Relaxed structures: PdSe2

The amount of Sb in PdSe2 was varied, by putting it in place of one Se atom in cells of 48, 24 and 12 atoms. In each cell the atoms and the lattice relaxed.

Sb substituting for Se in PdSe2 (Pa-3), 3.12% Sb, relaxed in PBEsol:
{"group": "R3", "cell": {"a": 17.445, "c": 10.655}, "sites": [["Pd", "3a", 0, 0, 0.7498], ["Pd", "9b", 0, 0.4999, 0.7501], ["Pd", "9b", 0.0001, 0.2509, 0.7496], ["Pd", "9b", 0.0007, 0.7495, 0.7501], ["Pd", "9b", 0.0853, 0.9143, 0.4179], ["Pd", "9b", 0.1677, 0.0841, 0.0829], ["Sb", "3a", 0, 0, 0.3688], ["Se", "3a", 0, 0, 0.1218], ["Se", "9b", 0.0062, 0.6278, 0.8778], ["Se", "9b", 0.0069, 0.1294, 0.877], ["Se", "9b", 0.0379, 0.2105, 0.2119], ["Se", "9b", 0.0455, 0.3405, 0.9555], ["Se", "9b", 0.0456, 0.8404, 0.9553], ["Se", "9b", 0.1288, 0.1226, 0.6218], ["Se", "9b", 0.1596, 0.7045, 0.9553], ["Se", "9b", 0.1668, 0.3337, 0.6995], ["Se", "9b", 0.1681, 0.8312, 0.4703], ["Se", "9b", 0.1734, 0.4614, 0.2117]]}

Sb substituting for Se in PdSe2 (Pa-3), 6.25% Sb, relaxed in PBEsol:
{"group": "R3", "cell": {"a": 8.747, "c": 21.3}, "sites": [["Pd", "3a", 0, 0, 0.5001], ["Pd", "3a", 0, 0, 0.9997], ["Pd", "9b", 0.0019, 0.5009, 0.0001], ["Pd", "9b", 0.1686, 0.8286, 0.8336], ["Sb", "3a", 0, 0, 0.8086], ["Se", "3a", 0, 0, 0.1956], ["Se", "3a", 0, 0, 0.3097], ["Se", "3a", 0, 0, 0.6854], ["Se", "9b", 0.0113, 0.2563, 0.0639], ["Se", "9b", 0.0125, 0.2578, 0.5636], ["Se", "9b", 0.09, 0.6811, 0.6028], ["Se", "9b", 0.0906, 0.6814, 0.1028]]}

Sb substituting for Se in PdSe2 (Pa-3), 12.5% Sb, relaxed in PBEsol:
{"group": "R3", "cell": {"a": 8.788, "c": 10.662}, "sites": [["Pd", "3a", 0, 0, 0.9998], ["Pd", "9b", 0.0046, 0.5011, 0.0007], ["Sb", "3a", 0, 0, 0.6212], ["Se", "3a", 0, 0, 0.3773], ["Se", "9b", 0.0154, 0.2586, 0.8731], ["Se", "9b", 0.087, 0.6776, 0.7934]]}
